Crystal record: Mn2Te (Cmcm)

This crystal was built from Ni2Se (Cmcm) by replacing Se by Te, then replacing Ni by Mn.

We optimised the atoms and lattice with plane-wave rVV10 in the DFT code, keeping the symmetry. We then ran the hybrid HSE06 and the hybrid HISS on the result.

Computing times, on virtual CPUs of a shared AMD EPYC server
Method | k-points | One run
rVV10 | 11×11×11 | 2.5 min on 2 CPUs
HSE06 | 9×9×9 | 79 s on 16 CPUs
HISS | 6×6×6 | 76 s on 8 CPUs
PBEsol+DMFT (w2dynamics) | 10×10×10 | not given
One run is the wall time to compute the 6-atom cell from scratch, at fixed geometry with those k-points, plus any analysis of its bands, orbitals and charges, which differs between methods. DMFT's k-points and times are for primitive cells, which can have fewer atoms, and one run covers its bands and all the iterations of its loop.

HSE06 tends to make a metal's bands too wide and its moments too large, so a GGA is often nearer to measurement. HISS is a doubly range-separated hybrid on PBE, with exact exchange only at middle range. The density of states is a broadened average over interpolated bands, and can be 20% or more from the value at the Fermi level itself. Bulk Mn2Te was computed with parallel spins. At its relaxed geometry under rVV10, the lower of two antiparallel starts ends about 160 meV per magnetic atom lower, so the moment, gap and stability given are not the ground state's. The geometry comes from the rVV10 functional, which tends to make lattice constants too large, by up to about 3%.

The crystal is orthorhombic (Cmcm). Its primitive cell in extended XYZ format, in Å:
6
Lattice="0 3.73 0 3.723 0 0 0 1.865 -8.5863" pbc="T T T"
Mn 2.792 1.865 -7.702
Mn 0.931 3.73 -0.885
Mn 2.792 1.865 -0.909
Mn 0.931 3.73 -7.678
Te 2.792 3.73 -2.795
Te 0.931 1.865 -5.791

Property | Method and value
Spin moment per atom (μB) | HSE06 gives 2.44, HISS gives 2.61
Density of states at E_F (states/eV per atom) | HSE06 gives 0.43

r2SCAN+rVV10 in a DFT program has no result, as it relaxes the crystal to another structure. Dynamical mean-field theory (PBEsol+DMFT in w2dynamics; U = 6 eV and J = 0.76 eV on Mn d; a static U of 2 eV on Te p) describes the paramagnet at 600 K. Such results depend on U and J, and some true Mott insulators stay metals. The paramagnet is a bad metal, in which d electrons of Mn scatter too strongly to form quasiparticles, so it has no mass enhancement. It has unscreened d moments of up to 3.1 μB.